Relaxed structures: TiNbCN

Superlattices of TiNbCN and HfNbCN were built with (0001) interfaces. Each has n planes of Ti and then n of Hf, and n was varied. Each stands free: its atoms and lattice relaxed, so the two kinds of layer share one in-plane lattice. The two pure crystals are given unstrained, in the same structure.

TiNbCN (P3m1), relaxed in r2SCAN (VASP):
{"group": "P3m1", "cell": {"a": 3.025, "c": 5.27}, "sites": [["C", "1a", 0, 0, 0.0059], ["N", "1a", 0, 0, 0.4954], ["Nb", "1c", "2/3", "1/3", 0.7575], ["Ti", "1b", "1/3", "2/3", 0.2413]]}

TiNbCN (P3m1), relaxed in r2SCAN+rVV10 (VASP):
{"group": "P3m1", "cell": {"a": 3.02, "c": 5.261}, "sites": [["C", "1a", 0, 0, 0.006], ["N", "1a", 0, 0, 0.4951], ["Nb", "1c", "2/3", "1/3", 0.7572], ["Ti", "1b", "1/3", "2/3", 0.2416]]}

HfTiNb2C2N2 (P3m1), 1 + 1 superlattice, relaxed in LDA (VASP):
{"group": "P3m1", "cell": {"a": 3.039, "c": 10.537}, "sites": [["C", "1b", "1/3", "2/3", 0.5053], ["C", "1b", "1/3", "2/3", 0.9933], ["Hf", "1a", 0, 0, 0.1224], ["N", "1b", "1/3", "2/3", 0.2559], ["N", "1b", "1/3", "2/3", 0.745], ["Nb", "1c", "2/3", "1/3", 0.3841], ["Nb", "1c", "2/3", "1/3", 0.8715], ["Ti", "1a", 0, 0, 0.6226]]}

HfTiNb2C2N2 (P3m1), 1 + 1 superlattice, relaxed in r2SCAN+rVV10 (VASP):
{"group": "P3m1", "cell": {"a": 3.068, "c": 10.682}, "sites": [["C", "1b", "1/3", "2/3", 0.5051], ["C", "1b", "1/3", "2/3", 0.9942], ["Hf", "1a", 0, 0, 0.1215], ["N", "1b", "1/3", "2/3", 0.2546], ["N", "1b", "1/3", "2/3", 0.7453], ["Nb", "1c", "2/3", "1/3", 0.3845], ["Nb", "1c", "2/3", "1/3", 0.8733], ["Ti", "1a", 0, 0, 0.6216]]}

HfTiNb2C2N2 (P3m1), 2 + 2 superlattice, relaxed in r2SCAN (VASP):
{"group": "P3m1", "cell": {"a": 3.073, "c": 21.395}, "sites": [["C", "1b", "1/3", "2/3", 0.2496], ["C", "1b", "1/3", "2/3", 0.505], ["C", "1b", "1/3", "2/3", 0.75], ["C", "1b", "1/3", "2/3", 0.9946], ["Hf", "1a", 0, 0, 0.058], ["Hf", "1a", 0, 0, 0.3134], ["N", "1b", "1/3", "2/3", 0.1248], ["N", "1b", "1/3", "2/3", 0.3797], ["N", "1b", "1/3", "2/3", 0.6253], ["N", "1b", "1/3", "2/3", 0.8702], ["Nb", "1c", "2/3", "1/3", 0.1895], ["Nb", "1c", "2/3", "1/3", 0.445], ["Nb", "1c", "2/3", "1/3", 0.6895], ["Nb", "1c", "2/3", "1/3", 0.934], ["Ti", "1a", 0, 0, 0.5635], ["Ti", "1a", 0, 0, 0.8079]]}

HfTiNb2C2N2 (P3m1), 2 + 2 superlattice, relaxed in LDA (VASP):
{"group": "P3m1", "cell": {"a": 3.038, "c": 21.075}, "sites": [["C", "1b", "1/3", "2/3", 0.2495], ["C", "1b", "1/3", "2/3", 0.5056], ["C", "1b", "1/3", "2/3", 0.7498], ["C", "1b", "1/3", "2/3", 0.9937], ["Hf", "1a", 0, 0, 0.0581], ["Hf", "1a", 0, 0, 0.3142], ["N", "1b", "1/3", "2/3", 0.1251], ["N", "1b", "1/3", "2/3", 0.3808], ["N", "1b", "1/3", "2/3", 0.6254], ["N", "1b", "1/3", "2/3", 0.8696], ["Nb", "1c", "2/3", "1/3", 0.1889], ["Nb", "1c", "2/3", "1/3", 0.4452], ["Nb", "1c", "2/3", "1/3", 0.6889], ["Nb", "1c", "2/3", "1/3", 0.9326], ["Ti", "1a", 0, 0, 0.5644], ["Ti", "1a", 0, 0, 0.8082]]}

HfNbCN (P3m1), relaxed in LDA (VASP):
{"group": "P3m1", "cell": {"a": 3.083, "c": 5.353}, "sites": [["C", "1a", 0, 0, 0.9928], ["Hf", "1b", "1/3", "2/3", 0.2458], ["N", "1a", 0, 0, 0.5058], ["Nb", "1c", "2/3", "1/3", 0.7555]]}

HfNbCN (P3m1), relaxed in r2SCAN+rVV10 (VASP):
{"group": "P3m1", "cell": {"a": 3.111, "c": 5.42}, "sites": [["C", "1a", 0, 0, 0.994], ["Hf", "1b", "1/3", "2/3", 0.2444], ["N", "1a", 0, 0, 0.5039], ["Nb", "1c", "2/3", "1/3", 0.7578]]}
